Crystal record: MnGa2Al6 (P-62m)

The starting structure is a calculated one from the Alexandria database (agm003501463).

The geometry is from r2SCAN (our DFT code, 500 eV cutoff) under symmetry constraints. Values from the hybrid HSE06 (our DFT code) and PBEsol (GPAW) follow a separate relaxation.

Computing times, on virtual CPUs of a shared AMD EPYC server
Method | k-points | One run
r2SCAN (our DFT code) | 5×5×10 | 33 s on 1 CPU
r2SCAN (VASP) | 5×5×10 | not given
PBEsol (GPAW) | 5×5×10 | not given
r2SCAN+rVV10 (our DFT code) | 5×5×10 | 30 s on 1 CPU
mBEEF (VASP) | 5×5×10 | not given
HSE06 (our DFT code) | 5×5×10 | 50 s on 4 CPUs
PBEsol+DMFT (w2dynamics) | 12×6×6 | not given
One run is the wall time to compute the 9-atom cell from scratch, at fixed geometry with those k-points, plus any analysis of its bands, orbitals and charges, which differs between methods. DMFT's k-points and times are for primitive cells, which can have fewer atoms, and one run covers its bands and all the iterations of its loop.

The properties listed below are for a state with no moment on Mn. The formation energy's elemental references include antiferromagnetic fcc Mn. HSE06 tends to make a metal's bands too wide and its moments too large, so a GGA is often nearer to measurement. The density of states is a broadened average over interpolated bands, and can be 20% or more from the value at the Fermi level itself.

The crystal is hexagonal (P-62m). Its primitive cell in fractional coordinates:
a, b, c = 7.114, 7.114, 3.159 Å; α, β, γ = 90°, 90°, 120°
Al 0.3595 0 0
Al 0.6405 0.6405 0
Al 0 0.3595 0
Al 0.7386 0 0.5
Al 0.2614 0.2614 0.5
Al 0 0.7386 0.5
Mn 0 0 0
Ga 0.3333 0.6667 0.5
Ga 0.6667 0.3333 0.5

Formation energy (eV/atom): r2SCAN gives −0.018, HSE06 gives 0.101, PBEsol gives −0.082
Volume per atom (Å³): r2SCAN gives 15.38, HSE06 gives 15.55, PBEsol gives 15.63
Bulk modulus (GPa): HSE06 gives 93, PBEsol gives 92
Density of states at E_F (states/eV per atom): r2SCAN gives 0.30, HSE06 gives 0.23, PBEsol gives 0.33
Shear modulus (GPa): PBEsol gives 45
Debye temperature from elasticity (K): PBEsol gives 434

It has no band gap in r2SCAN. It has none in HSE06 either. With 7×7×13 k-points in place of 5×5×10, r2SCAN gives a density of states at E_F of 0.33 states/eV per atom. The machine-learned potential MACE-MPA-0 disagrees on the shear modulus, giving 23 GPa. Dynamical mean-field theory (PBEsol+DMFT in w2dynamics; U = 6 eV and J = 0.76 eV on Mn d) describes the paramagnet at 600 K. Such results depend on U and J. The paramagnet is a Fermi liquid. It has a mass enhancement of 1.1 and no large unscreened d moment.

At 0 K, HSE06 finds no imaginary vibration at the zone centre.